Relaxed structures: PbCdSn2Se4

In PbCdSn2Se4, one Se atom in 16 (next to 1 Cd, 2 Pb and 3 Sn) was replaced by Cl, Br or I. All runs used one cell of 32 atoms, in which the atoms and the lattice relaxed.

Cl substituting for Se (next to 1 Cd, 2 Pb and 3 Sn) in PbCdSn2Se4 (P2/m), 1 in 16, relaxed in r2SCAN (doubtful: the cells may differ in a second way, such as a distortion that only some of them made, so their differences needn't come from the stated change):
32
Lattice="0 -8.5742 0 4.8638 -4.2871 6.9266 -9.8609 0 6.9619" pbc="T T T"
Cl 1.003 -6.431 1.783
Se -2.452 -8.421 1.892
Se -2.452 -4.44 1.892
Se 1.098 -2.144 1.86
Cd -1.295 -6.431 3.498
Cd -1.27 -2.144 3.48
Se -0.103 -8.406 5.114
Se -0.103 -4.455 5.114
Se -3.659 -2.144 5.136
Se -3.843 -6.431 5.243
Sn -6.178 -6.431 6.747
Sn 1.059 -6.431 6.777
Pb -2.461 -8.588 6.934
Pb -2.461 -4.273 6.934
Sn -6.053 -2.144 7.015
Sn 1.228 -10.718 7.108
Se -1.255 -10.718 8.735
Se -4.922 -8.729 8.844
Se -1.327 -6.431 8.758
Se -4.922 -4.132 8.844
Cd -3.732 -6.431 10.304
Cd -3.648 -10.718 10.406
Sn -7.331 -8.678 10.432
Sn -0.036 -8.565 10.379
Sn -0.036 -4.296 10.379
Sn -7.331 -4.184 10.432
Se -6.066 -6.431 12.023
Se -2.585 -12.756 12.087
Se -6.259 -10.718 12.062
Se -2.585 -8.679 12.087
Pb -4.986 -8.494 13.848
Pb -4.986 -4.367 13.848

Cl substituting for Se (next to 1 Cd, 2 Pb and 3 Sn) in PbCdSn2Se4 (P2/m), 1 in 16, relaxed in PBEsol:
32
Lattice="0 -8.4268 0 4.7582 -4.2134 6.7934 -9.7556 0 6.9044" pbc="T T T"
Se -2.382 -8.355 1.844
Cl 1.101 -6.32 1.775
Se -2.382 -4.285 1.844
Se 1.148 -2.107 1.784
Cd -1.267 -2.107 3.438
Cd -1.355 -6.32 3.502
Se -0.097 -8.356 5.002
Se -0.097 -4.285 5.002
Se -3.674 -2.107 5.087
Se -3.776 -6.32 5.162
Sn -6.047 -6.32 6.801
Sn 1.106 -6.32 6.79
Sn 1.129 -10.534 6.876
Pb -2.486 -8.444 6.856
Pb -2.486 -4.196 6.856
Sn -6.106 -2.107 6.865
Se -1.292 -10.534 8.61
Se -1.307 -6.32 8.597
Se -4.893 -8.441 8.68
Se -4.893 -4.199 8.68
Cd -3.7 -10.534 10.245
Sn -0.126 -8.407 10.237
Cd -3.72 -6.32 10.232
Sn -0.126 -4.233 10.237
Sn -7.351 -8.484 10.324
Sn -7.351 -4.156 10.324
Se -6.187 -10.534 11.896
Se -2.59 -8.428 11.855
Se -2.59 -4.212 11.855
Se -6.144 -6.32 11.955
Pb -5.005 -8.383 13.676
Pb -5.005 -4.257 13.676

Br substituting for Se (next to 1 Cd, 2 Pb and 3 Sn) in PbCdSn2Se4 (P2/m), 1 in 16, relaxed in r2SCAN (doubtful: the cells may differ in a second way, such as a distortion that only some of them made, so their differences needn't come from the stated change):
32
Lattice="0 -8.6161 0 4.8584 -4.308 6.955 -9.8492 0 6.9903" pbc="T T T"
Br 1.079 -6.462 1.816
Se -2.454 -8.462 1.906
Se -2.454 -4.462 1.906
Se 1.101 -2.154 1.883
Cd -1.273 -2.154 3.477
Cd -1.37 -6.462 3.569
Se -0.117 -8.445 5.158
Se -3.81 -6.462 5.241
Se -0.117 -4.479 5.158
Se -3.649 -2.154 5.153
Sn -6.177 -6.462 6.733
Sn 1.033 -6.462 6.792
Pb -2.459 -8.637 6.955
Pb -2.459 -4.287 6.955
Sn -6.052 -2.154 7.037
Sn 1.237 -10.77 7.149
Se -1.26 -10.77 8.776
Se -1.339 -6.462 8.797
Se -4.93 -8.794 8.896
Se -4.93 -4.13 8.896
Cd -3.777 -6.462 10.269
Cd -3.626 -10.77 10.447
Sn -0.026 -8.604 10.406
Sn -0.026 -4.32 10.406
Sn -7.298 -8.759 10.498
Sn -7.298 -4.165 10.498
Se -6.045 -6.462 12.02
Se -2.577 -12.807 12.15
Se -6.219 -10.77 12.172
Se -2.577 -8.733 12.15
Pb -4.982 -8.499 13.872
Pb -4.982 -4.425 13.872

Br substituting for Se (next to 1 Cd, 2 Pb and 3 Sn) in PbCdSn2Se4 (P2/m), 1 in 16, relaxed in PBEsol:
32
Lattice="0 -8.4673 0 4.7573 -4.2337 6.7962 -9.761 0 6.9123" pbc="T T T"
Se -2.391 -8.406 1.847
Br 1.125 -6.35 1.77
Se -2.391 -4.295 1.847
Se 1.152 -2.117 1.788
Cd -1.265 -2.117 3.44
Cd -1.388 -6.35 3.527
Se -0.099 -8.405 5.014
Se -0.099 -4.296 5.014
Se -3.756 -6.35 5.148
Se -3.677 -2.117 5.089
Sn -6.036 -6.35 6.787
Sn 1.088 -6.35 6.792
Sn 1.124 -10.584 6.893
Pb -2.492 -8.489 6.86
Pb -2.492 -4.212 6.86
Sn -6.111 -2.117 6.869
Se -1.294 -10.584 8.614
Se -1.313 -6.35 8.601
Se -4.902 -8.488 8.691
Se -4.902 -4.213 8.691
Sn -0.128 -8.443 10.238
Cd -3.73 -6.35 10.229
Sn -0.128 -4.258 10.238
Cd -3.702 -10.584 10.256
Sn -7.335 -8.57 10.36
Sn -7.335 -4.13 10.36
Se -2.597 -8.472 11.871
Se -6.178 -6.35 11.917
Se -2.597 -4.229 11.871
Se -6.158 -10.584 11.952
Pb -5.03 -8.374 13.66
Pb -5.03 -4.327 13.66

I substituting for Se (next to 1 Cd, 2 Pb and 3 Sn) in PbCdSn2Se4 (P2/m), 1 in 16, relaxed in r2SCAN (doubtful: the cells may differ in a second way, such as a distortion that only some of them made, so their differences needn't come from the stated change):
32
Lattice="0 -8.675 0 4.8595 -4.3375 7.0192 -9.8489 0 7.0536" pbc="T T T"
Se -2.461 -8.513 1.947
I 1.135 -6.506 1.873
Se -2.461 -4.5 1.947
Se 1.105 -2.169 1.932
Cd -1.307 -2.169 3.449
Cd -1.434 -6.506 3.652
Se -0.13 -8.493 5.244
Se -0.13 -4.52 5.244
Se -3.65 -2.169 5.195
Se 3.671 -10.844 5.339
Se -3.778 -6.506 5.269
Sn -6.163 -6.506 6.766
Sn 0.986 -6.506 6.845
Pb -2.461 -8.707 7.003
Pb -2.461 -4.306 7.003
Sn -6.071 -2.169 7.047
Sn 1.265 -10.844 7.242
Se -1.255 -10.844 8.862
Se -1.368 -6.506 8.88
Se -4.932 -8.914 9.013
Se -4.932 -4.099 9.013
Cd -3.923 -6.506 10.116
Sn -0.022 -8.666 10.481
Sn -0.022 -4.347 10.481
Cd -3.576 -10.844 10.554
Sn -7.265 -8.881 10.646
Sn -7.265 -4.132 10.646
Se -6.006 -6.506 12.039
Se -2.549 -12.862 12.311
Se -2.549 -8.825 12.311
Pb -4.975 -8.499 13.953
Pb -4.975 -4.514 13.953

I substituting for Se (next to 1 Cd, 2 Pb and 3 Sn) in PbCdSn2Se4 (P2/m), 1 in 16, relaxed in PBEsol:
32
Lattice="0 -8.4898 0 4.7754 -4.2449 6.8313 -9.7717 0 6.9292" pbc="T T T"
I 1.126 -6.367 1.791
Se 1.165 -2.122 1.81
Se -2.408 -8.471 1.854
Se -2.408 -4.264 1.854
Cd -1.26 -2.122 3.456
Cd -1.425 -6.367 3.564
Se -0.092 -8.468 5.054
Se -3.729 -6.367 5.141
Se -0.092 -4.267 5.054
Se -3.693 -2.122 5.112
Sn -6.032 -6.367 6.765
Sn 1.08 -6.367 6.834
Sn 1.127 -10.612 6.926
Pb -2.49 -8.518 6.879
Pb -2.49 -4.217 6.879
Sn -6.104 -2.122 6.883
Se -1.279 -10.612 8.643
Se -1.31 -6.367 8.632
Se -4.904 -8.53 8.729
Se -4.904 -4.205 8.729
Cd -3.737 -6.367 10.24
Cd -3.684 -10.612 10.287
Sn -0.113 -8.46 10.27
Sn -0.113 -4.275 10.27
Sn -7.299 -8.664 10.434
Sn -7.299 -4.07 10.434
Se -2.59 -8.508 11.932
Se -6.206 -6.367 11.87
Se -2.59 -4.227 11.932
Se -6.094 -10.612 12.074
Pb -5.044 -8.317 13.68
Pb -5.044 -4.418 13.68
